Relaxed structures: CoCu2Al4

One point defect at a time was put into CoCu2Al4: Al vacancy (next to 6 Al, 3 Co and 3 Cu); Co vacancy; Co-on-Cu antisite. The perfect cell has 28 atoms. Its lattice was held, and the atoms relaxed.

A neutral Al vacancy (next to 6 Al, 3 Co and 3 Cu) in CoCu2Al4 (R-3m), 28-atom cell, spin-polarized, relaxed in PBEsol:
{"group": "R3m", "cell": {"a": 5.507, "c": 42.512}, "sites": [["Al", "3a", 0, 0, 0.2058], ["Al", "3a", 0, 0, 0.3604], ["Al", "3a", 0, 0, 0.6391], ["Al", "9b", 0.0004, 0.5002, 0.3614], ["Al", "9b", 0.0005, 0.5002, 0.7904], ["Al", "9b", 0.003, 0.5015, 0.2109], ["Al", "9b", 0.1667, 0.3335, 0.9729], ["Co", "3a", 0, 0, 0.4998], ["Co", "9b", 0.0392, 0.5196, 0.499], ["Cu", "3a", 0, 0, 0.0764], ["Cu", "3a", 0, 0, 0.9257], ["Cu", "9b", 0.0033, 0.5016, 0.0746], ["Cu", "9b", 0.0062, 0.5031, 0.9251]]}

A neutral Al vacancy (next to 6 Al, 3 Co and 3 Cu) in CoCu2Al4 (R-3m), 28-atom cell, spin-polarized, relaxed in r2SCAN (doubtful):
{"group": "R3m", "cell": {"a": 5.5, "c": 42.771}, "sites": [["Al", "3a", 0, 0, 0.2072], ["Al", "3a", 0, 0, 0.36], ["Al", "3a", 0, 0, 0.6398], ["Al", "9b", 0.0004, 0.5002, 0.3611], ["Al", "9b", 0.003, 0.5015, 0.211], ["Al", "9b", 0.1667, 0.3334, 0.9731], ["Al", "9b", 0.1676, 0.3352, 0.1232], ["Co", "3a", 0, 0, 0.5], ["Co", "9b", 0.0397, 0.5198, 0.4989], ["Cu", "3a", 0, 0, 0.076], ["Cu", "3a", 0, 0, 0.9258], ["Cu", "9b", 0.0038, 0.5019, 0.9257], ["Cu", "9b", 0.0046, 0.5023, 0.0742]]}

A neutral Co vacancy in CoCu2Al4 (R-3m), 28-atom cell, spin-polarized, relaxed in PBEsol:
{"group": "R-3m", "cell": {"a": 5.507, "c": 42.512}, "sites": [["Al", "6c", 0, 0, 0.2093], ["Al", "6c", 0, 0, 0.361], ["Al", "18h", 0.0003, 0.5002, 0.6392], ["Al", "18h", 0.0009, 0.5004, 0.7911], ["Co", "9d", 0, 0.5, 0.5], ["Cu", "6c", 0, 0, 0.0747], ["Cu", "18h", 0.0003, 0.5002, 0.925]]}

A neutral Co vacancy in CoCu2Al4 (R-3m), 28-atom cell, spin-polarized, relaxed in r2SCAN (doubtful):
{"group": "R-3m", "cell": {"a": 5.5, "c": 42.771}, "sites": [["Al", "6c", 0, 0, 0.2102], ["Al", "6c", 0, 0, 0.3605], ["Al", "18h", 0.0003, 0.5002, 0.6397], ["Al", "18h", 0.0028, 0.5014, 0.7892], ["Co", "9d", 0, 0.5, 0.5], ["Cu", "6c", 0, 0, 0.0739], ["Cu", "18h", 0.0021, 0.5011, 0.9258]]}

A neutral Co-on-Cu antisite in CoCu2Al4 (R-3m), 28-atom cell, spin-polarized, relaxed in PBEsol:
{"group": "R3m", "cell": {"a": 5.507, "c": 42.512}, "sites": [["Al", "3a", 0, 0, 0.1402], ["Al", "3a", 0, 0, 0.2902], ["Al", "3a", 0, 0, 0.7104], ["Al", "3a", 0, 0, 0.8606], ["Al", "9b", 0.0005, 0.5003, 0.1397], ["Al", "9b", 0.0009, 0.5005, 0.7097], ["Al", "9b", 0.0065, 0.5032, 0.2885], ["Al", "9b", 0.1686, 0.3373, 0.1954], ["Co", "3a", 0, 0, 0.5745], ["Co", "3a", 0, 0, 0.9988], ["Co", "9b", 0.1683, 0.3366, 0.3331], ["Cu", "3a", 0, 0, 0.4257], ["Cu", "9b", 0.0002, 0.5001, 0.5744], ["Cu", "9b", 0.1675, 0.335, 0.7591]]}

A neutral Co-on-Cu antisite in CoCu2Al4 (R-3m), 28-atom cell, spin-polarized, relaxed in r2SCAN (doubtful):
{"group": "R3m", "cell": {"a": 5.5, "c": 42.771}, "sites": [["Al", "3a", 0, 0, 0.1404], ["Al", "3a", 0, 0, 0.2895], ["Al", "3a", 0, 0, 0.7108], ["Al", "3a", 0, 0, 0.8603], ["Al", "9b", 0.0006, 0.5003, 0.7103], ["Al", "9b", 0.0006, 0.5003, 0.14], ["Al", "9b", 0.0062, 0.5031, 0.2882], ["Al", "9b", 0.1684, 0.3369, 0.1948], ["Co", "3a", 0, 0, 0.5741], ["Co", "3a", 0, 0, 0.999], ["Co", "9b", 0.1672, 0.3344, 0.3332], ["Cu", "3a", 0, 0, 0.426], ["Cu", "9b", 0.0001, 0.5001, 0.574], ["Cu", "9b", 0.1672, 0.3344, 0.7595]]}
